Relaxed structures: Co2PtNiCu4

Films of Co2PtNiCu4 with (11-20) faces were cut to different thicknesses. Each has the bulk's composition, and bare surfaces. The in-plane lattice was held at the bulk's, and all atoms relaxed.

Co2PtNiCu4 (P3m1), spin-polarized, relaxed in PBEsol:
{"group": "P3m1", "cell": {"a": 2.55, "c": 16.621}, "sites": [["Co", "1a", 0, 0, 0.001], ["Co", "1a", 0, 0, 0.7563], ["Cu", "1b", "1/3", "2/3", 0.1231], ["Cu", "1b", "1/3", "2/3", 0.3635], ["Cu", "1b", "1/3", "2/3", 0.6348], ["Cu", "1b", "1/3", "2/3", 0.8787], ["Ni", "1a", 0, 0, 0.2437], ["Pt", "1a", 0, 0, 0.499]]}

The (11-20) surface of Co2PtNiCu4 (P3m1), 3.8 Å film, spin-polarized, relaxed in r2SCAN:
24
Lattice="16.8622 0 0 0 4.4342 0 0 0 15.5499" pbc="T T F"
Pt 8.465 2.136 6.446
Cu 2.063 0.809 6.59
Cu 6.255 0.804 6.574
Cu 10.673 0.799 6.576
Cu 14.733 0.809 6.587
Co 4.158 2.115 6.689
Co 16.826 2.131 6.687
Ni 12.701 2.186 6.661
Cu 2.067 3.043 7.775
Cu 6.268 3.016 7.775
Cu 10.655 3.018 7.775
Cu 14.733 3.049 7.775
Pt 8.46 4.346 7.775
Co 4.18 4.371 7.775
Ni 12.692 4.406 7.775
Co 16.835 4.383 7.775
Co 4.158 2.115 8.861
Co 16.826 2.131 8.863
Ni 12.701 2.186 8.889
Cu 2.063 0.809 8.96
Cu 6.255 0.804 8.976
Cu 10.673 0.799 8.974
Cu 14.733 0.809 8.962
Pt 8.465 2.136 9.104

The (11-20) surface of Co2PtNiCu4 (P3m1), 3.8 Å film, spin-polarized, relaxed in PBEsol:
24
Lattice="16.621 0 0 0 4.4166 0 0 0 15.5499" pbc="T T F"
Pt 8.329 2.144 6.419
Cu 2.043 0.798 6.592
Cu 6.151 0.783 6.565
Cu 10.505 0.789 6.57
Cu 14.543 0.785 6.586
Co 4.106 2.128 6.724
Co 16.598 2.133 6.723
Ni 12.521 2.169 6.668
Cu 6.191 2.999 7.775
Cu 10.484 2.995 7.775
Cu 14.526 3.031 7.775
Cu 2.042 3.053 7.775
Co 4.118 4.362 7.775
Pt 8.331 4.351 7.775
Ni 12.507 4.386 7.775
Co 16.596 4.368 7.775
Co 4.106 2.128 8.826
Co 16.598 2.133 8.827
Ni 12.521 2.169 8.882
Cu 2.043 0.798 8.958
Cu 6.151 0.783 8.985
Cu 10.505 0.789 8.98
Cu 14.543 0.785 8.964
Pt 8.329 2.144 9.131

The (11-20) surface of Co2PtNiCu4 (P3m1), 5.1 Å film, spin-polarized, relaxed in r2SCAN:
32
Lattice="16.8622 0 0 0 4.4342 0 0 0 16.8249" pbc="T T F"
Pt 8.454 2.165 6.313
Cu 6.263 0.791 6.608
Cu 10.633 0.797 6.613
Cu 2.079 0.795 6.674
Cu 14.744 0.803 6.677
Co 4.16 2.163 6.726
Co 16.831 2.161 6.746
Ni 12.688 2.13 6.756
Cu 2.091 3.023 7.707
Cu 6.298 2.972 7.676
Cu 10.616 2.982 7.692
Cu 14.725 3.031 7.714
Pt 8.451 4.392 7.7
Co 4.219 4.408 7.78
Ni 12.656 4.379 7.759
Co 16.852 4.393 7.776
Co 4.219 2.191 9.045
Co 16.852 2.176 9.049
Cu 2.091 0.806 9.118
Cu 6.298 0.755 9.149
Cu 10.616 0.765 9.133
Cu 14.725 0.814 9.111
Pt 8.451 2.175 9.125
Ni 12.656 2.162 9.065
Cu 14.744 3.021 10.148
Ni 12.688 4.347 10.069
Co 4.16 4.38 10.099
Co 16.831 4.378 10.079
Cu 2.079 3.012 10.151
Cu 6.263 3.008 10.217
Cu 10.633 3.014 10.212
Pt 8.454 4.382 10.512

The (11-20) surface of Co2PtNiCu4 (P3m1), 5.1 Å film, spin-polarized, relaxed in PBEsol:
32
Lattice="16.621 0 0 0 4.4166 0 0 0 16.8249" pbc="T T F"
Pt 8.331 2.188 6.336
Cu 6.174 0.802 6.599
Cu 10.488 0.801 6.598
Cu 2.05 0.794 6.668
Cu 14.529 0.79 6.654
Co 4.111 2.087 6.825
Ni 12.514 2.135 6.75
Co 16.596 2.087 6.825
Cu 2.051 3.029 7.716
Cu 6.194 2.988 7.687
Cu 10.474 2.98 7.698
Cu 14.522 3.017 7.727
Pt 8.333 4.403 7.71
Co 4.145 4.368 7.753
Ni 12.483 4.381 7.751
Co 16.594 4.369 7.756
Cu 2.051 0.821 9.109
Cu 6.194 0.78 9.138
Cu 10.474 0.772 9.127
Cu 14.522 0.809 9.098
Co 4.145 2.16 9.071
Pt 8.333 2.195 9.115
Ni 12.483 2.173 9.074
Co 16.594 2.161 9.069
Co 4.111 4.296 10
Co 16.596 4.295 10
Ni 12.514 4.344 10.075
Cu 2.05 3.003 10.157
Cu 6.174 3.01 10.226
Cu 10.488 3.01 10.226
Cu 14.529 2.999 10.171
Pt 8.331 4.396 10.489

The (11-20) surface of Co2PtNiCu4 (P3m1), 6.4 Å film, spin-polarized, relaxed in r2SCAN:
40
Lattice="16.8622 0 0 0 4.4342 0 0 0 18.0998" pbc="T T F"
Pt 8.449 2.164 6.299
Cu 6.238 0.809 6.581
Cu 10.659 0.806 6.578
Cu 2.066 0.786 6.658
Cu 14.762 0.789 6.653
Co 4.143 2.137 6.758
Ni 12.714 2.111 6.756
Co 16.838 2.148 6.764
Pt 8.455 4.391 7.613
Cu 6.279 2.987 7.704
Cu 10.632 2.991 7.697
Cu 2.077 3.016 7.785
Cu 14.736 3.024 7.774
Co 4.19 4.4 7.832
Ni 12.676 4.393 7.782
Co 16.839 4.407 7.846
Cu 6.28 0.713 9.05
Cu 10.662 0.721 9.05
Cu 2.093 0.786 9.05
Cu 14.693 0.788 9.05
Co 4.231 2.209 9.05
Pt 8.466 2.188 9.05
Co 16.822 2.201 9.05
Ni 12.645 2.274 9.05
Cu 2.077 3.016 10.314
Cu 14.736 3.024 10.326
Co 4.19 4.4 10.268
Ni 12.676 4.393 10.317
Co 16.839 4.407 10.254
Cu 6.279 2.987 10.396
Cu 10.632 2.991 10.403
Pt 8.455 4.391 10.487
Co 4.143 2.137 11.342
Ni 12.714 2.111 11.343
Co 16.838 2.148 11.336
Cu 2.066 0.786 11.442
Cu 14.762 0.789 11.446
Cu 6.238 0.809 11.518
Cu 10.659 0.806 11.521
Pt 8.449 2.164 11.801

The (11-20) surface of Co2PtNiCu4 (P3m1), 6.4 Å film, spin-polarized, relaxed in PBEsol:
40
Lattice="16.621 0 0 0 4.4166 0 0 0 18.0998" pbc="T T F"
Pt 8.323 2.169 6.325
Cu 6.134 0.798 6.578
Cu 10.522 0.801 6.576
Cu 14.548 0.776 6.647
Cu 2.036 0.776 6.655
Co 4.079 2.104 6.819
Ni 12.543 2.142 6.755
Co 16.602 2.107 6.82
Pt 8.333 4.386 7.629
Cu 6.176 2.983 7.704
Cu 10.488 2.979 7.703
Cu 2.042 3.018 7.784
Cu 14.534 3.01 7.777
Co 4.122 4.373 7.822
Ni 12.504 4.386 7.793
Co 16.596 4.38 7.835
Cu 6.168 0.723 9.05
Cu 10.506 0.72 9.05
Cu 2.059 0.795 9.05
Cu 14.513 0.783 9.05
Co 4.151 2.206 9.05
Pt 8.338 2.19 9.05
Ni 12.481 2.233 9.05
Co 16.592 2.2 9.05
Cu 2.042 3.018 10.316
Cu 14.534 3.01 10.323
Co 4.122 4.373 10.278
Ni 12.504 4.386 10.307
Co 16.596 4.38 10.265
Cu 6.176 2.983 10.396
Cu 10.488 2.979 10.397
Pt 8.333 4.386 10.471
Co 4.079 2.104 11.281
Ni 12.543 2.142 11.345
Co 16.602 2.107 11.28
Cu 2.036 0.776 11.445
Cu 6.134 0.798 11.522
Cu 10.522 0.801 11.524
Cu 14.548 0.776 11.453
Pt 8.323 2.169 11.775
